Relaxed structures: Ga4Al4NP7

One point defect at a time was put into Ga4Al4NP7: P vacancy (site 3 of 7); Ga-on-P antisite (site 3 of 7); O interstitial. The perfect cell has 32 atoms. Its lattice was held, and the atoms relaxed.

Ga4Al4NP7 (Cm), relaxed in r2SCAN:
{"group": "Cm", "cell": {"a": 24.762, "b": 3.793, "c": 6.531, "beta": 94.86}, "sites": [["Al", "2a", 0.1309, 0, 0.419], ["Al", "2a", 0.3714, 0.5, 0.631], ["Al", "2a", 0.3744, 0, 0.1167], ["Al", "2a", 0.4978, 0, 0.4962], ["Ga", "2a", 0.0067, 0, 0.0029], ["Ga", "2a", 0.1316, 0.5, 0.8485], ["Ga", "2a", 0.237, 0, 0.7441], ["Ga", "2a", 0.25, 0.5, 0.2508], ["N", "2a", 0.1563, 0, 0.7091], ["P", "2a", 0.0346, 0, 0.3535], ["P", "2a", 0.0364, 0.5, 0.8352], ["P", "2a", 0.1561, 0.5, 0.2214], ["P", "2a", 0.2753, 0.5, 0.6013], ["P", "2a", 0.2789, 0, 0.0831], ["P", "2a", 0.4023, 0, 0.4678], ["P", "2a", 0.4105, 0.5, 0.9693]]}

Ga4Al4NP7 (Cm), relaxed in PBEsol:
{"group": "Cm", "cell": {"a": 24.715, "b": 3.785, "c": 6.516, "beta": 94.81}, "sites": [["Al", "2a", 0.1311, 0, 0.4196], ["Al", "2a", 0.3712, 0.5, 0.6324], ["Al", "2a", 0.3744, 0, 0.1157], ["Al", "2a", 0.4973, 0, 0.4956], ["Ga", "2a", 0.0074, 0, 0.003], ["Ga", "2a", 0.1318, 0.5, 0.8473], ["Ga", "2a", 0.2367, 0, 0.7445], ["Ga", "2a", 0.2501, 0.5, 0.251], ["N", "2a", 0.1561, 0, 0.7108], ["P", "2a", 0.0348, 0, 0.3537], ["P", "2a", 0.0366, 0.5, 0.8343], ["P", "2a", 0.1559, 0.5, 0.2207], ["P", "2a", 0.275, 0.5, 0.602], ["P", "2a", 0.2789, 0, 0.0824], ["P", "2a", 0.4018, 0, 0.4675], ["P", "2a", 0.4112, 0.5, 0.9697]]}

A neutral P vacancy (site 3 of 7) in Ga4Al4NP7 (Cm), 32-atom cell, spin-polarized, relaxed in r2SCAN:
31
Lattice="-0.5645 -3.7933 6.5063 0.5645 -3.7933 -6.5063 12.3808 1.8967 0.0217" pbc="T T T"
Ga 6.955 -1.893 -4.884
N 8.915 -1.897 -4.565
Al 3.517 -3.82 -4.196
P 5.88 -3.766 -3.926
Al 0.335 -1.891 -3.243
P 2.707 -1.887 -3.16
Al 9.34 -1.894 -2.661
P 11.704 -1.887 -2.29
Ga 6.147 -3.656 -1.559
Ga 6.095 -0.186 -1.542
P 8.514 -3.749 -1.355
P 8.473 -0.06 -1.352
Al 3.576 -1.868 -0.975
Al 3.168 -5.676 -0.776
P 5.499 -5.695 -0.564
Ga 12.293 -1.858 -0.03
Ga 12.303 1.865 0.002
P 2.323 -3.67 0.059
P 2.322 -0.091 0.077
Ga 9.054 -3.815 1.049
P 11.457 -3.784 1.053
Ga 9.011 0.008 1.05
P 11.384 -0.004 1.074
N 8.372 -1.901 2.028
Ga 6.451 -1.904 2.052
Al 2.95 -3.756 2.293
P 5.306 -3.825 2.585
Al -0.261 -1.901 3.266
P 2.097 -1.896 3.431
Al 8.769 -1.91 3.942
P 11.139 -1.907 4.254

A neutral P vacancy (site 3 of 7) in Ga4Al4NP7 (Cm), 32-atom cell, spin-polarized, relaxed in PBEsol:
31
Lattice="-0.5604 -3.785 6.4923 0.5604 -3.785 -6.4923 12.3573 1.8925 0.0273" pbc="T T T"
Ga 6.946 -1.89 -4.872
N 8.903 -1.892 -4.561
Al 3.506 -3.814 -4.192
P 5.868 -3.756 -3.912
Al 0.344 -1.887 -3.226
P 2.714 -1.882 -3.147
Al 9.316 -1.89 -2.654
P 11.675 -1.883 -2.278
Ga 6.138 -3.647 -1.547
Ga 6.072 -0.186 -1.54
P 8.5 -3.743 -1.343
P 8.446 -0.062 -1.341
Al 3.611 -1.858 -0.97
Al 3.152 -5.661 -0.754
P 5.485 -5.682 -0.557
P 2.313 -3.638 0.045
Ga 12.266 -1.85 -0.023
Ga 12.273 1.859 0.011
P 2.311 -0.105 0.069
Ga 9.039 -3.799 1.06
P 11.442 -3.774 1.062
Ga 8.989 0.003 1.058
P 11.358 -0.005 1.084
Ga 6.433 -1.904 2.019
N 8.361 -1.901 2.011
Al 2.943 -3.746 2.277
P 5.295 -3.823 2.58
Al -0.253 -1.899 3.267
P 2.104 -1.894 3.436
Al 8.741 -1.91 3.933
P 11.111 -1.904 4.254

A neutral Ga-on-P antisite (site 3 of 7) in Ga4Al4NP7 (Cm), 32-atom cell, relaxed in r2SCAN:
32
Lattice="-0.5645 -3.7933 6.5063 0.5645 -3.7933 -6.5063 12.3808 1.8967 0.0217" pbc="T T T"
Ga 6.935 -1.896 -4.802
N 8.905 -1.898 -4.579
Al 3.542 -3.805 -4.133
P 5.907 -3.813 -3.917
Al 0.322 -1.904 -3.251
Al 0.348 -5.684 -3.23
P 2.65 -1.9 -3.125
Al 9.378 -1.897 -2.696
P 11.718 -1.9 -2.28
Ga 6.376 -3.866 -1.64
P 8.665 -3.805 -1.407
P 8.676 0.014 -1.404
Al 3.144 -5.689 -0.769
Al 3.025 -1.904 -0.829
P 5.497 -5.69 -0.498
Ga 5.411 -1.898 -0.473
Ga 12.205 -5.675 0.019
Ga 12.174 -1.912 0.007
P 2.14 -3.807 0.184
P 2.164 0.007 0.187
Ga 9.028 -3.811 1.026
Ga 9.054 0.008 1.033
P 11.348 -3.797 1.093
P 11.395 0.005 1.095
Ga 6.515 -1.89 1.677
N 8.439 -1.885 1.968
Al 2.969 -3.781 2.37
P 5.343 -3.767 2.588
P 2.129 -1.894 3.45
Al 8.891 -1.893 3.835
P 11.212 -1.895 4.242
Ga 5.818 -3.726 4.871

A neutral Ga-on-P antisite (site 3 of 7) in Ga4Al4NP7 (Cm), 32-atom cell, relaxed in PBEsol:
32
Lattice="-0.5604 -3.785 6.4923 0.5604 -3.785 -6.4923 12.3573 1.8925 0.0273" pbc="T T T"
Ga 6.927 -1.892 -4.792
N 8.891 -1.896 -4.575
Al 3.543 -3.8 -4.137
P 5.9 -3.806 -3.915
Al 0.358 -5.671 -3.219
Al 0.334 -1.901 -3.24
P 2.662 -1.895 -3.124
Al 9.353 -1.893 -2.688
P 11.691 -1.896 -2.271
Ga 6.362 -3.852 -1.636
P 8.653 -3.795 -1.39
P 8.662 0.013 -1.388
Al 3.14 -5.676 -0.762
Al 3.011 -1.9 -0.826
P 5.488 -5.679 -0.492
Ga 5.401 -1.896 -0.46
Ga 12.164 -5.661 0.027
Ga 12.13 -1.907 0.012
P 2.117 -3.798 0.178
P 2.144 0.008 0.182
Ga 9.001 -3.801 1.043
Ga 9.028 0.01 1.048
P 11.32 -3.788 1.103
P 11.368 0.005 1.104
Ga 6.51 -1.884 1.683
N 8.432 -1.88 1.959
Al 2.974 -3.768 2.351
P 5.342 -3.757 2.575
P 2.14 -1.889 3.444
Al 8.873 -1.889 3.832
P 11.192 -1.892 4.239
Ga 5.805 -3.725 4.86

A neutral O interstitial in Ga4Al4NP7 (Cm), 32-atom cell, relaxed in r2SCAN:
33
Lattice="-0.5645 -3.7933 6.5063 0.5645 -3.7933 -6.5063 12.3808 1.8967 0.0217" pbc="T T T"
N 8.88 -1.558 -4.639
Al 3.578 -3.696 -4.089
P 5.953 -3.677 -3.877
Al 0.35 -5.609 -3.231
P 2.715 -1.793 -3.041
Al 9.52 -1.841 -2.942
O 9.248 -3.552 -2.524
P 11.813 -1.77 -2.326
Ga 6.183 -3.737 -1.57
P 8.666 -0.15 -1.507
P 8.4 -4.163 -1.188
Al 3.16 -5.652 -0.744
Al 3.152 -1.8 -0.745
P 5.492 -5.678 -0.487
P 5.483 -1.808 -0.494
Ga 12.18 -5.608 0.009
Ga 12.28 -1.82 -0.039
P 2.237 -3.724 0.2
P 2.161 0.068 0.236
Ga 9.148 -0.431 0.787
Ga 9.011 -3.732 1.066
P 11.378 -3.68 1.051
P 11.403 0.047 1.082
Ga 6.405 -5.544 1.698
Ga 6.351 -1.818 1.702
N 8.354 -1.895 1.887
Al 2.982 -3.684 2.413
P 5.317 -3.689 2.631
Al -0.182 -5.57 3.223
P 2.127 -1.798 3.472
Al 8.853 -1.799 3.765
P 11.176 -1.817 4.23
Ga 5.789 -3.753 4.898

A neutral O interstitial in Ga4Al4NP7 (Cm), 32-atom cell, relaxed in PBEsol:
33
Lattice="-0.5604 -3.785 6.4923 0.5604 -3.785 -6.4923 12.3573 1.8925 0.0273" pbc="T T T"
Ga 6.952 -1.831 -4.817
N 8.92 -1.82 -4.7
Al 3.567 -3.704 -4.086
P 5.928 -3.711 -3.855
Al 0.375 -5.6 -3.232
P 2.724 -1.797 -3.038
Al 9.5 -1.883 -2.901
O 9.246 -3.593 -2.431
P 11.794 -1.773 -2.321
Ga 6.144 -3.704 -1.548
P 8.673 -0.107 -1.524
P 8.337 -4.208 -1.125
Al 3.147 -5.64 -0.742
Al 3.142 -1.792 -0.74
P 5.481 -5.678 -0.501
P 5.472 -1.768 -0.488
Ga 12.155 -5.591 0.023
Ga 12.201 -1.795 -0.029
P 2.197 -3.716 0.183
P 2.145 0.072 0.234
Ga 9.026 0.001 0.913
Ga 8.997 -3.695 1.07
P 11.349 -3.67 1.067
P 11.362 0.07 1.091
Ga 6.376 -1.823 1.691
N 8.345 -1.834 1.877
Al 3.006 -3.703 2.371
P 5.354 -3.722 2.576
Al -0.17 -5.55 3.227
P 2.158 -1.824 3.455
Al 8.843 -1.801 3.739
P 11.164 -1.805 4.232
Ga 5.8 -3.737 4.846
